Relaxed structures from a DFT study of La on C's site in SiC (F-43m)

They can include metastable forms and reference structures, such as a clean host or a free molecule. Learned potentials proposed many of the starting structures, and made any amorphous part.

A periodic cell (C35LaSi36, charge -1), relaxed in r2SCAN:
72
Lattice="0 -4.3567 8.7134 8.7134 0 4.3567 -4.3567 8.7134 0" pbc="T T T"
C -1.151 3.326 1.093
Si 2.162 4.347 2.193
Si -2.205 4.375 2.2
Si 0.01 6.498 2.221
Si -0.092 2.281 2.26
Si 2.657 -0.464 2.729
C 1.036 -1.126 3.336
C -1.127 1.118 3.328
C 3.308 1.158 3.321
C 1.077 3.317 3.313
C -1.098 5.412 3.297
C 3.242 5.413 3.275
C 1.081 7.622 3.279
Si -0.022 0.03 4.376
Si 4.386 0.001 4.395
Si 2.165 2.222 4.363
Si 6.521 2.21 4.372
Si -0.009 4.367 4.395
Si 4.334 4.364 4.361
Si -2.166 6.519 4.399
Si 2.16 6.517 4.357
C 1.087 1.127 5.433
C 3.267 -1.071 5.461
C 5.462 1.108 5.479
C -1.097 3.271 5.463
C 3.262 3.288 5.46
C -3.286 5.442 5.475
C 1.077 5.46 5.465
C 5.414 5.463 5.465
C 3.222 7.604 5.505
Si -0.02 -2.16 6.529
Si 4.378 -2.133 6.541
Si 2.185 0.047 6.513
Si -0.014 2.19 6.538
Si 4.354 2.209 6.546
Si -2.195 4.353 6.508
Si 2.168 4.374 6.542
Si 6.548 0.034 6.569
Si 4.337 6.541 6.556
C 5.473 -1.065 7.634
C 1.026 -1.019 7.568
C -1.096 1.094 7.623
C 3.262 1.13 7.621
C -3.272 3.203 7.576
C 1.073 3.271 7.617
C 5.433 3.288 7.638
C -1.057 5.443 7.582
C 3.251 5.456 7.642
Si 2.593 -1.668 8.283
Si 6.532 -2.155 8.721
Si -0.025 0.011 8.729
Si 4.382 0.047 8.702
Si -2.195 2.134 8.721
Si 2.159 2.188 8.706
Si 6.511 2.204 8.745
Si 0.025 4.358 8.714
Si 4.335 4.363 8.716
La 1.519 -3.759 9.397
C 5.413 -3.254 9.794
C 7.606 -1.071 9.812
C 3.325 -1.016 9.844
C 1.092 1.071 9.806
C 5.433 1.121 9.807
C -1.04 3.202 9.807
C 3.232 3.275 9.762
Si 4.365 -2.153 10.896
Si 6.515 0.018 10.893
Si 4.296 2.167 10.873
Si 2.138 4.338 10.863
C 7.556 -3.209 11.934
C 5.437 -1.068 11.992
Si 3.807 3.892 12.587

A periodic cell (C35LaSi36, charge -1, atomic moments summing to 0.8 μB), relaxed in r2SCAN:
72
Lattice="0 -4.3567 8.7134 8.7134 0 4.3567 -4.3567 8.7134 0" pbc="T T T"
C -1.15 3.335 1.096
Si 2.163 4.345 2.193
Si -2.208 4.381 2.198
Si 0.015 6.487 2.209
Si -0.106 2.297 2.274
Si 2.669 -0.454 2.735
C 1.047 -1.114 3.331
C -1.13 1.117 3.33
C 3.311 1.16 3.322
C 1.075 3.325 3.321
C -1.103 5.423 3.294
C 3.245 5.404 3.275
C 1.069 7.626 3.276
Si -0.019 0.037 4.381
Si 4.392 0.011 4.405
Si 2.164 2.221 4.369
Si 6.525 2.212 4.375
Si -0.01 4.38 4.4
Si 4.338 4.359 4.363
Si -2.171 6.507 4.411
Si 2.164 6.515 4.351
C 1.085 1.127 5.437
C 3.264 -1.069 5.453
C 5.468 1.11 5.478
C -1.096 3.275 5.46
C 3.263 3.285 5.462
C -3.292 5.437 5.472
C 1.079 5.469 5.47
C 5.414 5.461 5.462
C 3.242 7.611 5.511
Si -0.022 -2.159 6.525
Si 4.37 -2.131 6.544
Si 2.188 0.048 6.514
Si -0.015 2.192 6.536
Si 4.354 2.207 6.545
Si -2.195 4.347 6.507
Si 2.17 4.378 6.543
Si 6.554 0.037 6.569
Si 4.342 6.535 6.554
C 5.477 -1.065 7.632
C 1.025 -1.023 7.575
C -1.099 1.096 7.621
C 3.264 1.128 7.62
C -3.268 3.207 7.579
C 1.075 3.271 7.62
C 5.435 3.286 7.638
C -1.07 5.425 7.591
C 3.256 5.456 7.638
Si 2.607 -1.669 8.26
Si 6.536 -2.158 8.717
Si -0.029 0.016 8.73
Si 4.378 0.04 8.7
Si -2.194 2.131 8.719
Si 2.165 2.185 8.702
Si 6.507 2.2 8.747
Si 0.022 4.358 8.718
Si 4.337 4.362 8.713
La 1.47 -3.738 9.41
C 5.425 -3.256 9.79
C 7.611 -1.07 9.809
C 3.309 -1.039 9.842
C 1.097 1.072 9.803
C 5.429 1.111 9.807
C -1.047 3.21 9.808
C 3.238 3.271 9.759
Si 4.367 -2.16 10.891
Si 6.518 0.018 10.892
Si 4.291 2.157 10.869
Si 2.146 4.338 10.863
C 7.566 -3.206 11.945
C 5.44 -1.071 11.99
Si 3.784 3.867 12.566

A periodic cell (C35LaSi36, charge +1), relaxed in r2SCAN:
72
Lattice="0 -4.3567 8.7134 8.7134 0 4.3567 -4.3567 8.7134 0" pbc="T T T"
C -1.148 3.342 1.018
La 1.325 1.286 1.826
Si -2.253 4.428 2.159
Si 0.086 6.471 2.156
Si -0.563 2.777 2.649
Si 2.75 -0.624 2.681
C 3.273 5.434 3.245
C 1.07 -1.113 3.3
C 3.359 1.049 3.336
C -1.105 1.117 3.282
C 1.104 3.344 3.324
C -1.092 5.455 3.253
C 1.138 7.599 3.255
Si 6.531 2.181 4.328
Si 4.354 4.36 4.332
Si 2.198 6.512 4.348
Si 0.005 0.031 4.372
Si 4.449 -0.036 4.417
Si 2.205 2.191 4.403
Si -0.013 4.4 4.419
Si -2.176 6.502 4.423
C 1.097 1.121 5.424
C 3.289 3.279 5.442
C 1.11 5.452 5.441
C 5.412 5.485 5.423
C 3.228 7.597 5.442
C 3.287 -1.094 5.472
C 5.485 1.107 5.464
C -1.1 3.268 5.465
C -3.278 5.43 5.463
Si -0.025 -2.165 6.508
Si 2.19 0.047 6.493
Si 6.552 0.009 6.53
Si -0.003 2.189 6.534
Si 4.366 2.187 6.532
Si -2.19 4.341 6.542
Si 2.191 4.362 6.53
Si 0.049 6.537 6.523
Si 4.332 6.547 6.519
C 1.05 -1.002 7.506
C -1.024 5.412 7.539
C 5.46 -1.08 7.614
C -1.099 1.094 7.597
C 3.278 1.094 7.604
C -3.271 3.223 7.576
C 1.104 3.262 7.604
C 5.416 3.289 7.617
C 3.266 5.455 7.617
Si 2.308 -2.014 8.373
Si 6.537 -2.168 8.693
Si -0.002 0.023 8.665
Si 4.356 -0.012 8.684
Si -2.192 2.175 8.682
Si 2.195 2.179 8.683
Si 0.021 4.353 8.678
Si 4.337 4.368 8.711
Si 6.477 2.205 8.757
C -1.027 3.207 9.742
C 5.441 -3.278 9.768
C 3.258 -1.126 9.778
C 7.614 -1.076 9.774
C 1.123 1.055 9.763
C 5.421 1.073 9.787
C 3.263 3.26 9.783
Si 4.392 -2.2 10.872
Si 2.196 0.014 10.874
Si 6.528 0.002 10.873
Si 4.346 2.166 10.868
Si 2.176 4.352 10.856
C 7.572 -3.248 11.915
C 5.437 -1.09 11.962
Si 4.256 4.288 12.944

A periodic cell (C35LaSi36, charge +1, atomic moments summing to 1.1 μB), relaxed in r2SCAN:
72
Lattice="0 -4.3567 8.7134 8.7134 0 4.3567 -4.3567 8.7134 0" pbc="T T T"
C -1.145 3.337 1.019
La 1.153 1.134 1.885
Si -2.255 4.434 2.169
Si 0.09 6.47 2.166
Si 2.795 -0.612 2.686
Si -0.598 2.801 2.681
C 3.271 5.433 3.245
C 1.099 -1.111 3.318
C -1.112 1.109 3.311
C 3.332 1.079 3.321
C 1.1 3.316 3.315
C -1.08 5.45 3.261
C 1.148 7.612 3.258
Si 6.522 2.189 4.329
Si 4.356 4.362 4.332
Si 2.223 6.544 4.343
Si 0.001 0.015 4.402
Si 4.437 -0.026 4.407
Si 2.206 2.2 4.405
Si 0.005 4.41 4.415
Si -2.158 6.497 4.422
C 1.101 1.114 5.434
C 3.289 3.286 5.444
C 1.136 5.481 5.442
C 5.416 5.497 5.415
C 3.3 7.669 5.436
C 3.291 -1.092 5.474
C 5.484 1.116 5.467
C -1.083 3.269 5.458
C -3.277 5.425 5.461
Si -0.018 -2.161 6.494
Si 2.198 0.031 6.504
Si 6.548 0.025 6.535
Si 0 2.191 6.535
Si 4.361 2.193 6.539
Si -2.169 4.339 6.52
Si 2.199 4.373 6.532
Si 0.052 6.55 6.519
Si 4.359 6.558 6.529
C 1.062 -1.03 7.526
C -1.026 5.417 7.536
C 5.464 -1.075 7.611
C -1.093 1.089 7.594
C 3.278 1.088 7.608
C -3.256 3.221 7.554
C 1.11 3.267 7.6
C 5.407 3.295 7.619
C 3.271 5.475 7.616
Si 2.263 -2.093 8.426
Si 6.532 -2.164 8.694
Si 0.002 0.015 8.671
Si 4.351 -0.018 8.688
Si -2.178 2.174 8.677
Si 2.194 2.181 8.682
Si 0.019 4.354 8.671
Si 4.336 4.369 8.704
Si 6.477 2.209 8.753
C -1.021 3.209 9.733
C 5.435 -3.274 9.763
C 3.24 -1.143 9.776
C 7.609 -1.079 9.78
C 1.129 1.049 9.761
C 5.412 1.066 9.794
C 3.26 3.265 9.782
Si 2.161 4.351 10.843
Si 4.376 -2.196 10.866
Si 2.188 -0.007 10.87
Si 6.524 0 10.877
Si 4.341 2.157 10.856
C 7.56 -3.231 11.892
C 5.432 -1.089 11.96
Si 4.266 4.301 12.822

A periodic cell (C35LaSi36, charge +3), relaxed in r2SCAN:
72
Lattice="0 -4.3567 8.7134 8.7134 0 4.3567 -4.3567 8.7134 0" pbc="T T T"
C -1.186 3.326 1.049
Si -0.315 2.247 2.227
Si -2.25 4.381 2.183
Si 0.059 6.451 2.201
Si 2.692 -0.612 2.835
C 1.067 3.188 3.167
C 1.021 -1.144 3.33
C -1.179 1.074 3.321
C 3.328 1.089 3.3
C -1.115 5.405 3.275
C 3.242 5.426 3.255
C 1.11 7.602 3.273
Si 2.162 2.18 4.341
Si 6.474 2.209 4.342
Si -0.035 4.305 4.34
Si 2.152 6.481 4.343
Si 4.032 8.655 4.295
Si -0.042 0.01 4.373
Si 4.431 -0.009 4.406
Si 4.325 4.363 4.35
Si -2.221 6.439 4.437
C 3.241 -1.096 5.446
C 1.046 1.133 5.402
C 3.247 3.263 5.418
C 1.086 5.39 5.401
C 5.45 1.105 5.471
C -1.123 3.271 5.464
C -3.319 5.411 5.49
C 5.396 5.463 5.452
C 3.174 7.578 5.486
Si -0.047 -2.17 6.522
Si 2.14 0.098 6.455
Si -0.034 2.193 6.538
Si 4.341 2.202 6.524
Si 2.174 4.337 6.526
Si -2.212 4.356 6.547
Si 0.066 6.522 6.479
Si 4.315 6.519 6.544
Si 6.497 -0.003 6.56
C 5.446 -1.093 7.627
C 1.02 -1.027 7.557
C -1.122 1.119 7.632
C 3.254 1.114 7.606
C 1.084 3.249 7.611
C 5.412 3.276 7.629
C -1.045 5.434 7.584
C 3.239 5.433 7.626
C -3.313 3.345 7.723
Si 2.684 -1.576 8.057
Si 6.534 -2.173 8.705
Si -0.038 0.025 8.706
Si 4.416 0.081 8.7
Si 2.171 2.178 8.708
Si 6.482 2.21 8.748
Si 0.069 4.333 8.703
Si 4.316 4.345 8.716
Si -2.214 2.173 8.753
La 1.991 -3.276 9.806
C 5.441 -3.269 9.787
C 3.317 -1.055 9.752
C 7.589 -1.075 9.807
C 1.094 1.059 9.779
C 5.428 1.135 9.844
C -1.04 3.22 9.844
C 3.242 3.263 9.809
Si 2.17 -0.009 10.85
Si 4.431 -2.158 10.881
Si 6.518 0.026 10.9
Si 4.313 2.195 10.914
Si 2.144 4.344 10.865
C 7.525 -3.225 11.939
C 5.418 -1.057 11.977

A periodic cell (C35LaSi36, charge +3, atomic moments summing to 1.1 μB), relaxed in r2SCAN:
72
Lattice="0 -4.3567 8.7134 8.7134 0 4.3567 -4.3567 8.7134 0" pbc="T T T"
C -1.176 3.332 1.044
La 1.719 1.205 1.234
Si -2.252 4.395 2.177
Si 0.049 6.467 2.193
Si -0.374 2.444 2.41
Si 2.685 -0.599 2.786
C 1.089 3.248 3.23
C 1.026 -1.141 3.326
C -1.154 1.07 3.315
C 3.312 1.089 3.298
C -1.11 5.415 3.273
C 3.25 5.425 3.252
C 1.111 7.604 3.267
Si 6.495 2.187 4.345
Si 4.333 4.354 4.347
Si 2.156 6.486 4.345
Si -0.028 0.005 4.381
Si 4.421 -0.016 4.401
Si 2.172 2.188 4.368
Si -0.026 4.343 4.375
Si -2.21 6.454 4.432
C 1.057 1.128 5.412
C 3.254 3.269 5.431
C 1.084 5.413 5.43
C 5.4 5.464 5.443
C 3.247 -1.096 5.454
C 5.454 1.101 5.464
C -1.112 3.267 5.457
C -3.304 5.41 5.481
C 3.211 7.585 5.464
Si -0.033 -2.177 6.516
Si 6.521 0.003 6.536
Si 2.154 0.087 6.468
Si -0.029 2.192 6.541
Si 4.348 2.2 6.525
Si -2.207 4.339 6.538
Si 2.171 4.341 6.539
Si 0.056 6.531 6.498
Si 4.323 6.516 6.541
C 5.465 -1.091 7.614
C 1.025 -1.033 7.561
C -1.114 1.104 7.623
C 3.258 1.117 7.604
C -3.288 3.247 7.623
C 1.072 3.259 7.619
C 5.422 3.273 7.626
C -1.081 5.415 7.61
C 3.248 5.433 7.625
Si 2.664 -1.625 8.086
Si 6.539 -2.177 8.703
Si -0.03 0.03 8.698
Si 4.41 0.059 8.676
Si -2.209 2.162 8.726
Si 2.168 2.185 8.699
Si 0.025 4.343 8.715
Si 4.325 4.344 8.713
Si 6.483 2.201 8.753
C 5.439 -3.27 9.783
C 3.302 -1.066 9.757
C 7.599 -1.085 9.804
C 1.091 1.068 9.779
C 5.433 1.098 9.816
C -1.077 3.238 9.817
C 3.248 3.256 9.798
Si 4.415 -2.172 10.876
Si 2.177 0.014 10.858
Si 6.523 0.006 10.895
Si 4.323 2.157 10.873
Si 2.148 4.342 10.855
C 7.56 -3.245 11.943
C 5.427 -1.078 11.976
Si 4.092 4.165 12.872

A periodic cell (C35LaSi36, atomic moments summing to 0.5 μB), relaxed in r2SCAN:
72
Lattice="0 -4.3567 8.7134 8.7134 0 4.3567 -4.3567 8.7134 0" pbc="T T T"
C -1.137 3.334 1.019
La 1.343 1.319 1.803
Si -2.242 4.417 2.177
Si 0.069 6.483 2.175
Si 2.755 -0.594 2.681
Si -0.584 2.76 2.67
C 3.275 5.428 3.244
C 1.073 -1.111 3.294
C -1.109 1.084 3.286
C 3.355 1.081 3.334
C 1.096 3.346 3.325
C -1.094 5.455 3.266
C 1.149 7.601 3.258
Si 6.536 2.177 4.334
Si 4.359 4.359 4.335
Si 2.201 6.509 4.344
Si 0.009 0.025 4.365
Si 4.433 -0.04 4.399
Si 2.199 2.201 4.398
Si -0.028 4.393 4.412
Si -2.169 6.51 4.411
C 1.096 1.122 5.423
C 3.289 3.282 5.443
C 1.109 5.452 5.436
C 5.418 5.482 5.427
C 3.23 7.59 5.436
C 3.286 -1.094 5.476
C 5.484 1.101 5.462
C -1.106 3.262 5.473
C -3.278 5.429 5.462
Si -0.024 -2.169 6.507
Si 2.193 0.045 6.492
Si 6.553 0.001 6.526
Si -0.007 2.188 6.534
Si 4.366 2.186 6.532
Si -2.191 4.337 6.542
Si 2.19 4.366 6.527
Si 0.05 6.538 6.515
Si 4.336 6.55 6.519
C 1.052 -1.004 7.505
C -1.014 5.406 7.527
C 5.457 -1.083 7.613
C -1.1 1.093 7.6
C 3.277 1.095 7.605
C -3.277 3.227 7.582
C 1.105 3.262 7.604
C 5.402 3.288 7.621
C 3.265 5.457 7.617
Si 2.32 -2.023 8.36
Si 6.536 -2.168 8.693
Si -0.002 0.02 8.67
Si 4.354 -0.013 8.685
Si -2.192 2.179 8.685
Si 2.191 2.178 8.686
Si 6.488 2.2 8.739
Si 0.018 4.352 8.678
Si 4.333 4.366 8.71
C -1.029 3.212 9.737
C 5.44 -3.278 9.769
C 3.259 -1.123 9.772
C 7.616 -1.078 9.774
C 1.117 1.057 9.768
C 5.418 1.072 9.789
C 3.261 3.258 9.786
Si 4.392 -2.191 10.872
Si 2.189 0.01 10.872
Si 6.53 0.003 10.871
Si 4.348 2.166 10.872
Si 2.177 4.348 10.861
C 7.574 -3.251 11.916
C 5.444 -1.089 11.964
Si 4.27 4.308 12.967

A periodic cell (C35LaSi36, atomic moments summing to 1.3 μB), relaxed in r2SCAN:
72
Lattice="0 -4.3567 8.7134 8.7134 0 4.3567 -4.3567 8.7134 0" pbc="T T T"
C -1.15 3.334 1.092
Si 2.159 4.348 2.192
Si -2.209 4.378 2.199
Si 0.016 6.494 2.214
Si -0.118 2.305 2.284
Si 2.653 -0.457 2.727
C 1.041 -1.115 3.327
C -1.135 1.114 3.33
C 3.308 1.152 3.321
C 1.079 3.323 3.321
C -1.102 5.422 3.295
C 3.248 5.416 3.276
C 1.086 7.626 3.284
Si -0.024 0.033 4.378
Si 4.396 0.011 4.407
Si 2.166 2.221 4.368
Si 6.519 2.214 4.378
Si -0.014 4.37 4.397
Si 4.341 4.355 4.367
Si -2.172 6.507 4.405
Si 2.153 6.502 4.36
C 1.076 1.126 5.431
C 3.263 -1.071 5.459
C 5.466 1.11 5.48
C -1.099 3.272 5.464
C 3.262 3.282 5.461
C -3.289 5.438 5.471
C 1.08 5.455 5.47
C 5.415 5.46 5.461
C 3.239 7.61 5.503
Si -0.019 -2.16 6.518
Si 4.388 -2.139 6.527
Si 2.183 0.067 6.498
Si -0.017 2.19 6.541
Si 4.355 2.208 6.545
Si -2.191 4.35 6.504
Si 2.175 4.367 6.548
Si 6.549 0.035 6.567
Si 4.343 6.532 6.552
C 5.473 -1.071 7.632
C 1.032 -1.026 7.58
C -1.101 1.094 7.624
C 3.264 1.125 7.623
C -3.273 3.218 7.588
C 1.077 3.267 7.623
C 5.433 3.285 7.642
C -1.066 5.433 7.588
C 3.256 5.454 7.638
Si 2.619 -1.655 8.24
Si 6.539 -2.158 8.716
Si -0.026 0.019 8.734
Si 4.385 0.043 8.701
Si -2.194 2.132 8.72
Si 2.165 2.184 8.709
Si 6.509 2.202 8.745
Si 0.022 4.357 8.712
Si 4.338 4.361 8.714
La 1.478 -3.699 9.42
C 5.422 -3.251 9.786
C 3.295 -1.053 9.835
C 7.61 -1.073 9.81
C 1.095 1.077 9.807
C 5.435 1.103 9.809
C -1.051 3.219 9.804
C 3.244 3.27 9.775
Si 2.131 4.349 10.848
Si 4.365 -2.162 10.892
Si 6.521 0.009 10.896
Si 4.305 2.146 10.861
C 7.564 -3.209 11.943
C 5.436 -1.074 11.99
Si 3.799 3.892 12.588

A periodic cell (C35LaSi36, charge +2, atomic moments summing to 0.6 μB), relaxed in r2SCAN:
72
Lattice="0 -4.3567 8.7134 8.7134 0 4.3567 -4.3567 8.7134 0" pbc="T T T"
C -1.145 3.341 1.025
La 1.182 1.153 1.905
Si -2.259 4.437 2.157
Si 0.099 6.467 2.154
Si 2.782 -0.64 2.693
Si -0.577 2.815 2.674
C 3.274 5.436 3.249
C 1.087 -1.113 3.322
C -1.113 1.137 3.308
C 3.341 1.052 3.328
C 1.11 3.325 3.321
C -1.081 5.451 3.253
C 1.141 7.611 3.259
Si 6.524 2.189 4.33
Si 4.356 4.361 4.334
Si 2.216 6.534 4.347
Si -0.001 0.027 4.407
Si 4.45 -0.024 4.423
Si 2.209 2.191 4.42
Si 0.011 4.409 4.427
Si -2.164 6.501 4.434
C 1.099 1.115 5.441
C 3.294 3.284 5.448
C 1.133 5.472 5.446
C 5.416 5.493 5.42
C 3.289 7.665 5.437
C 3.295 -1.09 5.478
C 5.484 1.116 5.465
C -1.085 3.275 5.466
C -3.273 5.432 5.463
Si -0.017 -2.158 6.501
Si 2.197 0.039 6.508
Si 6.551 0.033 6.537
Si 0.003 2.192 6.543
Si 4.367 2.19 6.539
Si -2.173 4.349 6.531
Si 2.2 4.368 6.537
Si 0.059 6.548 6.525
Si 4.351 6.555 6.525
C 1.061 -1.025 7.53
C -1.025 5.424 7.546
C 5.47 -1.07 7.615
C -1.094 1.092 7.601
C 3.281 1.092 7.611
C -3.253 3.224 7.561
C 1.109 3.268 7.608
C 5.421 3.293 7.622
C 3.275 5.468 7.616
Si 2.271 -2.074 8.419
Si 6.54 -2.164 8.694
Si 0.004 0.022 8.673
Si 4.357 -0.01 8.69
Si -2.181 2.174 8.683
Si 2.197 2.18 8.686
Si 0.025 4.359 8.679
Si 4.343 4.374 8.712
Si 6.472 2.21 8.774
C -1.022 3.21 9.742
C 5.442 -3.27 9.765
C 3.242 -1.141 9.779
C 7.611 -1.076 9.782
C 1.13 1.053 9.765
C 5.42 1.07 9.799
C 3.266 3.265 9.783
Si 2.167 4.357 10.843
Si 4.383 -2.201 10.869
Si 2.196 0.004 10.872
Si 6.527 0.001 10.882
Si 4.343 2.158 10.86
C 7.566 -3.233 11.902
C 5.432 -1.09 11.962
Si 4.264 4.294 12.837

A periodic cell (C35LaSi36, charge +5), relaxed in r2SCAN:
72
Lattice="0 -4.3567 8.7134 8.7134 0 4.3567 -4.3567 8.7134 0" pbc="T T T"
C -1.114 3.285 1.047
La 1.344 1.001 1.143
Si -2.251 4.395 2.188
Si 0.049 6.476 2.184
Si -0.455 2.635 2.592
Si 2.724 -0.571 2.757
C 1.054 -1.101 3.286
C -1.093 1.088 3.274
C 3.277 1.108 3.265
C 1.112 3.26 3.255
C -1.098 5.425 3.269
C 3.258 5.417 3.256
C 1.109 7.617 3.265
Si 4.344 4.335 4.347
Si 2.148 6.473 4.337
Si -0.003 0.014 4.389
Si 4.418 -0.001 4.404
Si 2.179 2.185 4.379
Si 6.498 2.185 4.35
Si -0.025 4.373 4.409
Si -2.19 6.478 4.421
C 1.069 1.122 5.434
C 3.26 3.267 5.44
C 5.418 5.447 5.433
C 3.263 -1.089 5.458
C 5.453 1.107 5.458
C -1.106 3.274 5.477
C -3.291 5.429 5.461
C 1.096 5.429 5.452
C 3.263 7.626 5.475
Si -0.01 -2.169 6.501
Si 6.525 0.027 6.531
Si 2.172 0.079 6.482
Si 4.349 2.196 6.528
Si 2.187 4.34 6.548
Si -2.204 4.362 6.527
Si 4.35 6.506 6.541
Si 0.061 6.555 6.509
Si -0.015 2.19 6.555
C 1.044 -1.06 7.59
C 5.479 -1.076 7.617
C -1.103 1.096 7.627
C 3.266 1.104 7.618
C -3.271 3.271 7.639
C 1.08 3.268 7.624
C 5.423 3.271 7.628
C -1.1 5.423 7.632
C 3.262 5.444 7.62
Si 2.648 -1.66 8.172
Si 6.556 -2.168 8.702
Si -0.009 0.034 8.702
Si 4.41 0.049 8.681
Si -2.195 2.145 8.721
Si 2.168 2.183 8.697
Si 0.032 4.356 8.71
Si 4.334 4.359 8.708
Si 6.483 2.217 8.765
C 5.446 -3.254 9.776
C 3.269 -1.1 9.795
C 7.62 -1.079 9.799
C 1.095 1.077 9.785
C 5.451 1.083 9.815
C -1.093 3.266 9.788
C 3.258 3.259 9.788
Si 4.319 2.129 10.846
Si 2.136 4.349 10.823
Si 4.396 -2.179 10.877
Si 2.172 0.01 10.865
Si 6.541 -0.009 10.904
C 7.598 -3.232 11.962
C 5.438 -1.091 11.973
Si 3.888 3.945 12.636

A periodic cell (C35LaSi36, charge +4, atomic moments summing to 0.6 μB), relaxed in r2SCAN:
72
Lattice="0 -4.3567 8.7134 8.7134 0 4.3567 -4.3567 8.7134 0" pbc="T T T"
C -1.129 3.29 1.04
La 1.453 1.309 1.38
Si -2.26 4.405 2.169
Si 0.056 6.476 2.174
Si -0.526 2.674 2.631
Si 2.688 -0.598 2.725
C 1.033 -1.119 3.299
C -1.104 1.079 3.272
C 3.283 1.081 3.277
C 1.103 3.261 3.253
C -1.104 5.429 3.26
C 3.26 5.424 3.251
C 1.109 7.604 3.26
Si 6.503 2.17 4.34
Si 4.341 4.343 4.339
Si 2.162 6.49 4.337
Si -0.017 0.003 4.384
Si 4.416 -0.023 4.399
Si 2.18 2.183 4.389
Si -0.027 4.375 4.406
Si -2.204 6.474 4.422
C 1.062 1.117 5.426
C 3.265 3.266 5.433
C 1.097 5.419 5.439
C 5.41 5.46 5.425
C 3.256 -1.101 5.46
C 5.453 1.097 5.455
C -1.105 3.265 5.466
C -3.295 5.415 5.464
C 3.226 7.59 5.454
Si -0.025 -2.186 6.506
Si 6.528 0.006 6.522
Si 2.165 0.073 6.477
Si 4.35 2.188 6.522
Si -2.206 4.341 6.531
Si 2.183 4.337 6.542
Si 0.064 6.534 6.497
Si 4.329 6.514 6.531
Si -0.019 2.186 6.55
C 1.038 -1.063 7.578
C 5.47 -1.088 7.611
C -1.105 1.088 7.619
C 3.263 1.099 7.608
C -3.275 3.227 7.594
C 1.081 3.259 7.617
C 5.423 3.267 7.618
C -1.086 5.406 7.612
C 3.258 5.436 7.617
Si 2.647 -1.683 8.133
Si 6.546 -2.181 8.699
Si -0.015 0.029 8.695
Si 4.41 0.045 8.672
Si -2.199 2.156 8.704
Si 2.176 2.184 8.693
Si 0.026 4.345 8.706
Si 4.329 4.348 8.707
Si 6.474 2.202 8.765
C 5.441 -3.272 9.776
C 3.278 -1.095 9.771
C 7.611 -1.09 9.796
C 1.099 1.07 9.775
C 5.441 1.073 9.808
C -1.084 3.247 9.778
C 3.256 3.252 9.789
Si 2.151 4.338 10.844
Si 4.409 -2.189 10.874
Si 2.181 0.028 10.865
Si 6.535 -0.012 10.895
Si 4.329 2.146 10.858
C 7.573 -3.255 11.936
C 5.433 -1.094 11.972
Si 4.1 4.126 12.825

A periodic cell (C35LaSi36, charge +4, atomic moments summing to 0.6 μB), relaxed in r2SCAN:
72
Lattice="0 -4.3567 8.7134 8.7134 0 4.3567 -4.3567 8.7134 0" pbc="T T T"
C -1.122 3.288 1.042
La 1.492 1.275 1.33
Si -2.255 4.406 2.172
Si 0.062 6.473 2.178
Si -0.501 2.649 2.611
Si 2.686 -0.592 2.729
C 1.109 3.256 3.246
C 1.036 -1.124 3.306
C -1.1 1.078 3.275
C 3.287 1.086 3.275
C -1.1 5.426 3.262
C 3.265 5.423 3.252
C 1.111 7.606 3.262
Si 6.508 2.173 4.343
Si 4.347 4.343 4.341
Si 2.168 6.492 4.337
Si -0.013 0.003 4.383
Si 4.42 -0.019 4.399
Si 2.186 2.185 4.384
Si -0.022 4.375 4.406
Si -2.202 6.471 4.424
C 1.066 1.12 5.422
C 3.27 3.266 5.434
C 1.103 5.419 5.437
C 5.414 5.461 5.427
C 3.258 -1.1 5.459
C 5.457 1.098 5.457
C -1.1 3.267 5.464
C -3.291 5.414 5.469
C 3.23 7.59 5.458
Si -0.022 -2.183 6.508
Si 6.532 0.007 6.524
Si 2.165 0.078 6.474
Si -0.014 2.188 6.548
Si 4.355 2.192 6.524
Si -2.201 4.342 6.534
Si 2.189 4.337 6.543
Si 0.071 6.537 6.494
Si 4.334 6.514 6.535
C 1.042 -1.057 7.575
C 5.474 -1.087 7.614
C -1.099 1.091 7.619
C 3.268 1.099 7.607
C -3.272 3.231 7.599
C 1.086 3.259 7.615
C 5.43 3.269 7.62
C -1.08 5.406 7.615
C 3.263 5.436 7.62
Si 2.659 -1.669 8.12
Si 6.55 -2.179 8.701
Si -0.011 0.029 8.695
Si 4.416 0.049 8.676
Si -2.194 2.157 8.706
Si 2.181 2.185 8.693
Si 0.033 4.345 8.707
Si 4.333 4.348 8.71
Si 6.477 2.204 8.767
C 5.447 -3.272 9.778
C 3.286 -1.094 9.769
C 7.614 -1.089 9.798
C 1.104 1.07 9.774
C 5.444 1.077 9.812
C -1.079 3.25 9.781
C 3.26 3.254 9.791
Si 2.156 4.339 10.847
Si 4.415 -2.185 10.875
Si 2.187 0.025 10.864
Si 6.539 -0.009 10.896
Si 4.332 2.148 10.861
C 7.577 -3.252 11.938
C 5.44 -1.091 11.974
Si 4.104 4.131 12.831
